Relaxed structures: GaN

The amount of Eu in strained GaN was varied, by putting it in place of one Ga atom in cells of 32, 16 and 8 atoms. In each cell the atoms and the lattice normal to the strained plane relaxed.

Eu substituting for Ga in GaN (Cmc21), under -1.2% of biaxial strain in the (11-20) plane, 25% Eu, spin-polarized, relaxed in PBEsol (VASP):
8
Lattice="0 0 -3.5494 0 -5.4444 0 -5.1214 2.7222 1.7747" pbc="T T T"
N -4.514 -0.913 -1.775
Ga -2.53 -0.907 -1.775
N -1.733 0.814 -1.775
Eu -2.484 -3.748 0
Ga -4.98 -1.813 0
Ga -0.083 -1.754 0
N -2.006 -1.551 0
N -4.716 1.707 0
